Relaxed structures: RbK4CuO2Se

In RbK4CuO2Se, one Rb atom in 4 was replaced by Cs or Ba. All runs used one cell of 36 atoms, in which the atoms and the lattice relaxed.

RbK4CuO2Se (P4/mmm), relaxed in SG4 (VASP):
{"group": "P4/mmm", "cell": {"a": 5.263, "c": 9.049}, "sites": [["Cu", "1b", 0, 0, 0.5], ["K", "4i", 0, 0.5, 0.2586], ["O", "2g", 0, 0, 0.3022], ["Rb", "1a", 0, 0, 0], ["Se", "1c", 0.5, 0.5, 0]]}

Cs substituting for Rb in RbK4CuO2Se (P4/mmm), 1 in 4, relaxed in r2SCAN (VASP):
{"group": "I4/mmm", "cell": {"a": 10.554, "c": 18.301}, "sites": [["Cs", "2a", 0, 0, 0], ["Cu", "4d", 0, 0.5, 0.25], ["Cu", "4e", 0, 0, 0.2532], ["K", "16n", 0, 0.2498, 0.3723], ["K", "16n", 0, 0.2507, 0.131], ["O", "4e", 0, 0, 0.1557], ["O", "4e", 0, 0, 0.3509], ["O", "8g", 0, 0.5, 0.152], ["Rb", "2b", 0, 0, 0.5], ["Rb", "4c", 0, 0.5, 0], ["Se", "8h", 0.2482, 0.2482, 0.5]]}

Cs substituting for Rb in RbK4CuO2Se (P4/mmm), 1 in 4, relaxed in PBEsol (VASP):
{"group": "I4/mmm", "cell": {"a": 10.492, "c": 18.162}, "sites": [["Cs", "2a", 0, 0, 0], ["Cu", "4d", 0, 0.5, 0.25], ["Cu", "4e", 0, 0, 0.2529], ["K", "16n", 0, 0.2498, 0.3721], ["K", "16n", 0, 0.2507, 0.1309], ["O", "4e", 0, 0, 0.1547], ["O", "4e", 0, 0, 0.3511], ["O", "8g", 0, 0.5, 0.1515], ["Rb", "2b", 0, 0, 0.5], ["Rb", "4c", 0, 0.5, 0], ["Se", "8h", 0.2485, 0.2485, 0.5]]}

Cs substituting for Rb in RbK4CuO2Se (P4/mmm), 1 in 4, relaxed in SG4 (VASP):
{"group": "I4/mmm", "cell": {"a": 10.539, "c": 18.224}, "sites": [["Cs", "2a", 0, 0, 0], ["Cu", "4d", 0, 0.5, 0.25], ["Cu", "4e", 0, 0, 0.2527], ["K", "16n", 0, 0.2498, 0.3719], ["K", "16n", 0, 0.2507, 0.1311], ["O", "4e", 0, 0, 0.1548], ["O", "4e", 0, 0, 0.3508], ["O", "8g", 0, 0.5, 0.1516], ["Rb", "2b", 0, 0, 0.5], ["Rb", "4c", 0, 0.5, 0], ["Se", "8h", 0.2486, 0.2486, 0.5]]}

Ba substituting for Rb in RbK4CuO2Se (P4/mmm), 1 in 4, spin-polarized, relaxed in r2SCAN (VASP):
{"group": "I4/mmm", "cell": {"a": 10.577, "c": 17.962}, "sites": [["Ba", "2a", 0, 0, 0], ["Cu", "4d", 0, 0.5, 0.25], ["Cu", "4e", 0, 0, 0.2437], ["K", "16n", 0, 0.2506, 0.368], ["K", "16n", 0, 0.2546, 0.1355], ["O", "4e", 0, 0, 0.1418], ["O", "4e", 0, 0, 0.3436], ["O", "8g", 0, 0.5, 0.1504], ["Rb", "2b", 0, 0, 0.5], ["Rb", "4c", 0, 0.5, 0], ["Se", "8h", 0.2419, 0.2419, 0]]}

Ba substituting for Rb in RbK4CuO2Se (P4/mmm), 1 in 4, spin-polarized, relaxed in PBEsol (VASP):
{"group": "I4/mmm", "cell": {"a": 10.522, "c": 17.84}, "sites": [["Ba", "2a", 0, 0, 0], ["Cu", "4d", 0, 0.5, 0.25], ["Cu", "4e", 0, 0, 0.2434], ["K", "16n", 0, 0.2507, 0.3676], ["K", "16n", 0, 0.2545, 0.1352], ["O", "4e", 0, 0, 0.1412], ["O", "4e", 0, 0, 0.3437], ["O", "8g", 0, 0.5, 0.15], ["Rb", "2b", 0, 0, 0.5], ["Rb", "4c", 0, 0.5, 0], ["Se", "8h", 0.2411, 0.2411, 0]]}
